Relaxed structures: Cd3SeTe2

Hydrostatic pressure was applied to Cd3SeTe2. The atoms and the lattice relaxed at each pressure.

Cd3SeTe2 (P3m1), relaxed in LDA (VASP):
{"group": "P3m1", "cell": {"a": 4.452, "c": 10.883}, "sites": [["Cd", "1a", 0, 0, 0.0134], ["Cd", "1b", "1/3", "2/3", 0.3204], ["Cd", "1c", "2/3", "1/3", 0.6661], ["Se", "1b", "1/3", "2/3", 0.0805], ["Te", "1a", 0, 0, 0.7578], ["Te", "1c", "2/3", "1/3", 0.4118]]}

Cd3SeTe2 (P3m1), at 1.5 GPa, relaxed in LDA (VASP):
{"group": "P3m1", "cell": {"a": 4.41, "c": 10.78}, "sites": [["Cd", "1a", 0, 0, 0.014], ["Cd", "1b", "1/3", "2/3", 0.32], ["Cd", "1c", "2/3", "1/3", 0.6661], ["Se", "1b", "1/3", "2/3", 0.0799], ["Te", "1a", 0, 0, 0.7582], ["Te", "1c", "2/3", "1/3", 0.4118]]}

Cd3SeTe2 (P3m1), at 3 GPa, relaxed in LDA (VASP):
{"group": "P3m1", "cell": {"a": 4.373, "c": 10.688}, "sites": [["Cd", "1a", 0, 0, 0.0146], ["Cd", "1b", "1/3", "2/3", 0.3197], ["Cd", "1c", "2/3", "1/3", 0.6661], ["Se", "1b", "1/3", "2/3", 0.0793], ["Te", "1a", 0, 0, 0.7586], ["Te", "1c", "2/3", "1/3", 0.4118]]}

Cd3SeTe2 (P3m1), at 4.5 GPa, relaxed in LDA (VASP):
{"group": "P3m1", "cell": {"a": 4.341, "c": 10.605}, "sites": [["Cd", "1a", 0, 0, 0.0151], ["Cd", "1b", "1/3", "2/3", 0.3193], ["Cd", "1c", "2/3", "1/3", 0.6661], ["Se", "1b", "1/3", "2/3", 0.0787], ["Te", "1a", 0, 0, 0.759], ["Te", "1c", "2/3", "1/3", 0.4118]]}

Cd3SeTe2 (P3m1), at 6 GPa, relaxed in LDA (VASP):
{"group": "P3m1", "cell": {"a": 4.312, "c": 10.53}, "sites": [["Cd", "1a", 0, 0, 0.0157], ["Cd", "1b", "1/3", "2/3", 0.319], ["Cd", "1c", "2/3", "1/3", 0.6661], ["Se", "1b", "1/3", "2/3", 0.0781], ["Te", "1a", 0, 0, 0.7593], ["Te", "1c", "2/3", "1/3", 0.4118]]}
